Relaxed structures: CaCd2ZnSe4

In CaCd2ZnSe4, every Se atom was replaced by S or Te. Each began in the structure of CaCd2ZnSe4, and the atoms and the lattice relaxed within its symmetry.

CaCd2ZnSe4 (R3m), relaxed in SCAN+rVV10 (VASP):
{"group": "R3m", "cell": {"a": 4.278, "c": 42.819}, "sites": [["Ca", "3a", 0, 0, 0.7467], ["Cd", "3a", 0, 0, 0.2522], ["Cd", "3a", 0, 0, 0.5027], ["Se", "3a", 0, 0, 0.1908], ["Se", "3a", 0, 0, 0.4413], ["Se", "3a", 0, 0, 0.6797], ["Se", "3a", 0, 0, 0.94], ["Zn", "3a", 0, 0, 0.9966]]}

CaCd2ZnSe4 (R3m), relaxed in HISS (our DFT code):
{"group": "R3m", "cell": {"a": 4.295, "c": 42.879}, "sites": [["Ca", "3a", 0, 0, 0.7471], ["Cd", "3a", 0, 0, 0.2521], ["Cd", "3a", 0, 0, 0.5028], ["Se", "3a", 0, 0, 0.1906], ["Se", "3a", 0, 0, 0.4414], ["Se", "3a", 0, 0, 0.6799], ["Se", "3a", 0, 0, 0.9396], ["Zn", "3a", 0, 0, 0.9965]]}

CaCd2ZnS4 (R3m), relaxed in PBEsol (our DFT code):
{"group": "R3m", "cell": {"a": 4.081, "c": 40.748}, "sites": [["Ca", "3a", 0, 0, 0.7467], ["Cd", "3a", 0, 0, 0.2524], ["Cd", "3a", 0, 0, 0.5025], ["S", "3a", 0, 0, 0.1907], ["S", "3a", 0, 0, 0.441], ["S", "3a", 0, 0, 0.6797], ["S", "3a", 0, 0, 0.9402], ["Zn", "3a", 0, 0, 0.9969]]}

CaCd2ZnS4 (R3m), relaxed in r2SCAN (our DFT code):
{"group": "R3m", "cell": {"a": 4.119, "c": 41.071}, "sites": [["Ca", "3a", 0, 0, 0.2532], ["Cd", "3a", 0, 0, 0.4976], ["Cd", "3a", 0, 0, 0.7475], ["S", "3a", 0, 0, 0.0597], ["S", "3a", 0, 0, 0.3202], ["S", "3a", 0, 0, 0.5592], ["S", "3a", 0, 0, 0.8093], ["Zn", "3a", 0, 0, 0.0033]]}

CaCd2ZnS4 (R3m), relaxed in HISS (our DFT code):
{"group": "R3m", "cell": {"a": 4.111, "c": 40.954}, "sites": [["Ca", "3a", 0, 0, 0.253], ["Cd", "3a", 0, 0, 0.4974], ["Cd", "3a", 0, 0, 0.7477], ["S", "3a", 0, 0, 0.0601], ["S", "3a", 0, 0, 0.3201], ["S", "3a", 0, 0, 0.5589], ["S", "3a", 0, 0, 0.8093], ["Zn", "3a", 0, 0, 0.0035]]}

CaCd2ZnS4 (R3m), relaxed in LDA (CP2K):
{"group": "R3m", "cell": {"a": 4.055, "c": 40.531}, "sites": [["Ca", "3a", 0, 0, 0.7463], ["Cd", "3a", 0, 0, 0.2526], ["Cd", "3a", 0, 0, 0.5023], ["S", "3a", 0, 0, 0.1908], ["S", "3a", 0, 0, 0.4407], ["S", "3a", 0, 0, 0.6794], ["S", "3a", 0, 0, 0.9407], ["Zn", "3a", 0, 0, 0.9972]]}

CaCd2ZnTe4 (R3m), relaxed in HSE06 (our DFT code):
{"group": "R3m", "cell": {"a": 4.622, "c": 46.421}, "sites": [["Ca", "3a", 0, 0, 0.747], ["Cd", "3a", 0, 0, 0.2517], ["Cd", "3a", 0, 0, 0.5033], ["Te", "3a", 0, 0, 0.1906], ["Te", "3a", 0, 0, 0.4423], ["Te", "3a", 0, 0, 0.6799], ["Te", "3a", 0, 0, 0.939], ["Zn", "3a", 0, 0, 0.9962]]}

CaCd2ZnTe4 (R3m), relaxed in PBEsol (our DFT code):
{"group": "R3m", "cell": {"a": 4.557, "c": 46.01}, "sites": [["Ca", "3a", 0, 0, 0.2534], ["Cd", "3a", 0, 0, 0.4966], ["Cd", "3a", 0, 0, 0.7482], ["Te", "3a", 0, 0, 0.0608], ["Te", "3a", 0, 0, 0.3205], ["Te", "3a", 0, 0, 0.5575], ["Te", "3a", 0, 0, 0.8092], ["Zn", "3a", 0, 0, 0.0038]]}

CaCd2ZnTe4 (R3m), relaxed in r2SCAN (our DFT code):
{"group": "R3m", "cell": {"a": 4.61, "c": 46.371}, "sites": [["Ca", "3a", 0, 0, 0.7468], ["Cd", "3a", 0, 0, 0.2518], ["Cd", "3a", 0, 0, 0.5033], ["Te", "3a", 0, 0, 0.1907], ["Te", "3a", 0, 0, 0.4422], ["Te", "3a", 0, 0, 0.6797], ["Te", "3a", 0, 0, 0.9392], ["Zn", "3a", 0, 0, 0.9962]]}

CaCd2ZnTe4 (R3m), relaxed in SCAN+rVV10 (VASP):
{"group": "R3m", "cell": {"a": 4.575, "c": 46.101}, "sites": [["Ca", "3a", 0, 0, 0.2534], ["Cd", "3a", 0, 0, 0.4965], ["Cd", "3a", 0, 0, 0.7482], ["Te", "3a", 0, 0, 0.0609], ["Te", "3a", 0, 0, 0.3206], ["Te", "3a", 0, 0, 0.5574], ["Te", "3a", 0, 0, 0.8091], ["Zn", "3a", 0, 0, 0.0039]]}

CaCd2ZnTe4 (R3m), relaxed in HISS (our DFT code):
{"group": "R3m", "cell": {"a": 4.597, "c": 46.258}, "sites": [["Ca", "3a", 0, 0, 0.7469], ["Cd", "3a", 0, 0, 0.2517], ["Cd", "3a", 0, 0, 0.5035], ["Te", "3a", 0, 0, 0.1908], ["Te", "3a", 0, 0, 0.4426], ["Te", "3a", 0, 0, 0.6796], ["Te", "3a", 0, 0, 0.9389], ["Zn", "3a", 0, 0, 0.996]]}

CaCd2ZnTe4 (R3m), relaxed in LDA (CP2K):
{"group": "R3m", "cell": {"a": 4.524, "c": 45.635}, "sites": [["Ca", "3a", 0, 0, 0.7464], ["Cd", "3a", 0, 0, 0.2518], ["Cd", "3a", 0, 0, 0.5032], ["Te", "3a", 0, 0, 0.1907], ["Te", "3a", 0, 0, 0.4421], ["Te", "3a", 0, 0, 0.6797], ["Te", "3a", 0, 0, 0.9394], ["Zn", "3a", 0, 0, 0.9966]]}

CaCd2ZnS4 (R3m), held on the lattice of CaCd2ZnSe4, relaxed in HSE06 (our DFT code):
{"group": "R3m", "cell": {"a": 4.32, "c": 43.049}, "sites": [["Ca", "3a", 0, 0, 0.2516], ["Cd", "3a", 0, 0, 0.4974], ["Cd", "3a", 0, 0, 0.7478], ["S", "3a", 0, 0, 0.0605], ["S", "3a", 0, 0, 0.3197], ["S", "3a", 0, 0, 0.559], ["S", "3a", 0, 0, 0.8096], ["Zn", "3a", 0, 0, 0.0044]]}

CaCd2ZnS4 (R3m), held on the lattice of CaCd2ZnSe4, relaxed in PBEsol (our DFT code):
{"group": "R3m", "cell": {"a": 4.265, "c": 42.677}, "sites": [["Ca", "3a", 0, 0, 0.7481], ["Cd", "3a", 0, 0, 0.2522], ["Cd", "3a", 0, 0, 0.5027], ["S", "3a", 0, 0, 0.1906], ["S", "3a", 0, 0, 0.4413], ["S", "3a", 0, 0, 0.6799], ["S", "3a", 0, 0, 0.9396], ["Zn", "3a", 0, 0, 0.9956]]}

CaCd2ZnS4 (R3m), held on the lattice of CaCd2ZnSe4, relaxed in r2SCAN (our DFT code):
{"group": "R3m", "cell": {"a": 4.303, "c": 42.972}, "sites": [["Ca", "3a", 0, 0, 0.7481], ["Cd", "3a", 0, 0, 0.2524], ["Cd", "3a", 0, 0, 0.5026], ["S", "3a", 0, 0, 0.1906], ["S", "3a", 0, 0, 0.441], ["S", "3a", 0, 0, 0.68], ["S", "3a", 0, 0, 0.9398], ["Zn", "3a", 0, 0, 0.9955]]}

CaCd2ZnS4 (R3m), held on the lattice of CaCd2ZnSe4, relaxed in SCAN+rVV10 (VASP):
{"group": "R3m", "cell": {"a": 4.278, "c": 42.817}, "sites": [["Ca", "3a", 0, 0, 0.2522], ["Cd", "3a", 0, 0, 0.4976], ["Cd", "3a", 0, 0, 0.7477], ["S", "3a", 0, 0, 0.0599], ["S", "3a", 0, 0, 0.32], ["S", "3a", 0, 0, 0.5589], ["S", "3a", 0, 0, 0.8094], ["Zn", "3a", 0, 0, 0.0042]]}

CaCd2ZnS4 (R3m), held on the lattice of CaCd2ZnSe4, relaxed in HISS (our DFT code):
{"group": "R3m", "cell": {"a": 4.295, "c": 42.875}, "sites": [["Ca", "3a", 0, 0, 0.2517], ["Cd", "3a", 0, 0, 0.4972], ["Cd", "3a", 0, 0, 0.7478], ["S", "3a", 0, 0, 0.0606], ["S", "3a", 0, 0, 0.32], ["S", "3a", 0, 0, 0.5586], ["S", "3a", 0, 0, 0.8094], ["Zn", "3a", 0, 0, 0.0047]]}

CaCd2ZnS4 (R3m), held on the lattice of CaCd2ZnSe4, relaxed in LDA (CP2K):
{"group": "R3m", "cell": {"a": 4.232, "c": 42.33}, "sites": [["Ca", "3a", 0, 0, 0.7477], ["Cd", "3a", 0, 0, 0.2524], ["Cd", "3a", 0, 0, 0.5026], ["S", "3a", 0, 0, 0.1906], ["S", "3a", 0, 0, 0.441], ["S", "3a", 0, 0, 0.6797], ["S", "3a", 0, 0, 0.9401], ["Zn", "3a", 0, 0, 0.9959]]}
